Relaxed structures: InGaSb2

In InGaSb2, every Sb atom was replaced by N, P, As or Bi. Each began in the structure of InGaSb2, and the atoms and the lattice relaxed within its symmetry.

InGaSb2 (P-4m2), relaxed in PBEsol (VASP):
{"group": "P-4m2", "cell": {"a": 5.653, "c": 3.131}, "sites": [["Ga", "1a", 0, 0, 0], ["In", "1b", 0.5, 0.5, 0], ["Sb", "2g", 0, 0.5, 0.2689]]}

InGaSb2 (P-4m2), relaxed in r2SCAN (VASP):
{"group": "P-4m2", "cell": {"a": 5.738, "c": 3.152}, "sites": [["Ga", "1a", 0, 0, 0], ["In", "1b", 0.5, 0.5, 0], ["Sb", "2g", 0, 0.5, 0.2315]]}

InGaSb2 (P-4m2), relaxed in OFR2 (VASP):
{"group": "P-4m2", "cell": {"a": 5.684, "c": 3.121}, "sites": [["Ga", "1a", 0, 0, 0], ["In", "1b", 0.5, 0.5, 0], ["Sb", "2g", 0, 0.5, 0.2378]]}

InGaP2 (Pmm2), unstable to distortion according to a learned potential, relaxed in PBEsol (VASP):
{"group": "Pmm2", "cell": {"a": 5.151, "b": 5.157, "c": 2.774}, "sites": [["Ga", "1a", 0, 0, 0.0029], ["In", "1d", 0.5, 0.5, 0.9962], ["P", "1b", 0, 0.5, 0.2139], ["P", "1c", 0.5, 0, 0.787]]}

InGaP2 (Pmm2), unstable to distortion according to a learned potential, relaxed in PBEsol+D3 (GPAW):
{"group": "Pmm2", "cell": {"a": 5.129, "b": 5.136, "c": 2.75}, "sites": [["Ga", "1a", 0, 0, 0.0025], ["In", "1d", 0.5, 0.5, 0.9964], ["P", "1b", 0, 0.5, 0.2105], ["P", "1c", 0.5, 0, 0.7907]]}

InGaP2 (Pmm2), unstable to distortion according to a learned potential, relaxed in r2SCAN (VASP):
{"group": "Pmm2", "cell": {"a": 5.202, "b": 5.203, "c": 2.803}, "sites": [["Ga", "1a", 0, 0, 0.9999], ["In", "1d", 0.5, 0.5, 0.9997], ["P", "1b", 0, 0.5, 0.1879], ["P", "1c", 0.5, 0, 0.8125]]}

InGaP2 (Pmm2), unstable to distortion according to a learned potential, relaxed in OFR2 (VASP):
{"group": "Pmm2", "cell": {"a": 5.163, "b": 5.201, "c": 2.785}, "sites": [["Ga", "1a", 0, 0, 0.018], ["In", "1d", 0.5, 0.5, 0.9707], ["P", "1b", 0, 0.5, 0.1969], ["P", "1c", 0.5, 0, 0.8144]]}

InGaAs2 (Pmm2), unstable to distortion according to a learned potential, relaxed in PBEsol (VASP):
{"group": "Pmm2", "cell": {"a": 5.323, "b": 5.335, "c": 2.897}, "sites": [["As", "1b", 0, 0.5, 0.2435], ["As", "1c", 0.5, 0, 0.7584], ["Ga", "1a", 0, 0, 0.0036], ["In", "1d", 0.5, 0.5, 0.9945]]}

InGaAs2 (Pmm2), unstable to distortion according to a learned potential, relaxed in PBEsol+D3 (GPAW):
{"group": "Pmm2", "cell": {"a": 5.308, "b": 5.314, "c": 2.859}, "sites": [["As", "1b", 0, 0.5, 0.229], ["As", "1c", 0.5, 0, 0.7719], ["Ga", "1a", 0, 0, 0.0021], ["In", "1d", 0.5, 0.5, 0.997]]}

InGaAs2 (Pmm2), unstable to distortion according to a learned potential, relaxed in r2SCAN (VASP):
{"group": "Pmm2", "cell": {"a": 5.379, "b": 5.385, "c": 2.92}, "sites": [["As", "1b", 0, 0.5, 0.2111], ["As", "1c", 0.5, 0, 0.7912], ["Ga", "1a", 0, 0, 0.0013], ["In", "1d", 0.5, 0.5, 0.9964]]}

InGaAs2 (Pmm2), unstable to distortion according to a learned potential, relaxed in OFR2 (VASP):
{"group": "Pmm2", "cell": {"a": 5.345, "b": 5.349, "c": 2.895}, "sites": [["As", "1b", 0, 0.5, 0.2153], ["As", "1c", 0.5, 0, 0.7857], ["Ga", "1a", 0, 0, 0.0003], ["In", "1d", 0.5, 0.5, 0.9986]]}

InGaBi2 (Pmm2), relaxed in OFR2 (VASP):
{"group": "Pmm2", "cell": {"a": 5.705, "b": 5.867, "c": 3.266}, "sites": [["Bi", "1b", 0, 0.5, 0.2851], ["Bi", "1c", 0.5, 0, 0.7313], ["Ga", "1a", 0, 0, 0.0412], ["In", "1d", 0.5, 0.5, 0.9424]]}

InGaBi2 (Pmm2), held on the lattice of InGaSb2, relaxed in PBEsol (VASP):
{"group": "Pmm2", "cell": {"a": 5.652, "b": 5.654, "c": 3.13}, "sites": [["Bi", "1b", 0, 0.5, 0.3279], ["Bi", "1c", 0.5, 0, 0.6717], ["Ga", "1a", 0, 0, 0.0013], ["In", "1d", 0.5, 0.5, 0.9991]]}

InGaBi2 (Pmm2), held on the lattice of InGaSb2, relaxed in OFR2 (VASP):
{"group": "Pmm2", "cell": {"a": 5.684, "b": 5.684, "c": 3.121}, "sites": [["Bi", "1b", 0, 0.5, 0.2869], ["Bi", "1c", 0.5, 0, 0.7131], ["Ga", "1a", 0, 0, 0.9999], ["In", "1d", 0.5, 0.5, 0.0001]]}
